Relaxed structures: Ir4PtAl5

In Ir4PtAl5, every Ir atom was replaced by Cu or Rh. Each began in the structure of Ir4PtAl5, and the atoms and the lattice relaxed within its symmetry.

Ir4PtAl5 (P4/mmm), relaxed in N12 (VASP):
{"group": "P4/mmm", "cell": {"a": 2.918, "c": 15.918}, "sites": [["Al", "1d", 0.5, 0.5, 0.5], ["Al", "2h", 0.5, 0.5, 0.1084], ["Al", "2h", 0.5, 0.5, 0.3052], ["Ir", "2g", 0, 0, 0.207], ["Ir", "2g", 0, 0, 0.4032], ["Pt", "1a", 0, 0, 0]]}

Cu4PtAl5 (P4/mmm), unstable to distortion according to a learned potential, relaxed in PBEsol (our DFT code):
{"group": "P4/mmm", "cell": {"a": 3.064, "c": 14.136}, "sites": [["Al", "1d", 0.5, 0.5, 0.5], ["Al", "2h", 0.5, 0.5, 0.1051], ["Al", "2h", 0.5, 0.5, 0.3028], ["Cu", "2g", 0, 0, 0.2071], ["Cu", "2g", 0, 0, 0.4024], ["Pt", "1a", 0, 0, 0]]}

Rh4PtAl5 (P4/mmm), relaxed in N12 (VASP):
{"group": "P4/mmm", "cell": {"a": 2.928, "c": 15.618}, "sites": [["Al", "1d", 0.5, 0.5, 0.5], ["Al", "2h", 0.5, 0.5, 0.1081], ["Al", "2h", 0.5, 0.5, 0.3047], ["Pt", "1a", 0, 0, 0], ["Rh", "2g", 0, 0, 0.2068], ["Rh", "2g", 0, 0, 0.4029]]}

Cu4PtAl5 (P4/mmm), held on the lattice of Ir4PtAl5, relaxed in r2SCAN (our DFT code):
{"group": "P4/mmm", "cell": {"a": 2.937, "c": 15.827}, "sites": [["Al", "1d", 0.5, 0.5, 0.5], ["Al", "2h", 0.5, 0.5, 0.1068], ["Al", "2h", 0.5, 0.5, 0.303], ["Cu", "2g", 0, 0, 0.2073], ["Cu", "2g", 0, 0, 0.401], ["Pt", "1a", 0, 0, 0]]}

Cu4PtAl5 (P4/mmm), held on the lattice of Ir4PtAl5, relaxed in PBEsol (our DFT code):
{"group": "P4/mmm", "cell": {"a": 2.927, "c": 15.877}, "sites": [["Al", "1d", 0.5, 0.5, 0.5], ["Al", "2h", 0.5, 0.5, 0.1066], ["Al", "2h", 0.5, 0.5, 0.303], ["Cu", "2g", 0, 0, 0.2068], ["Cu", "2g", 0, 0, 0.4011], ["Pt", "1a", 0, 0, 0]]}
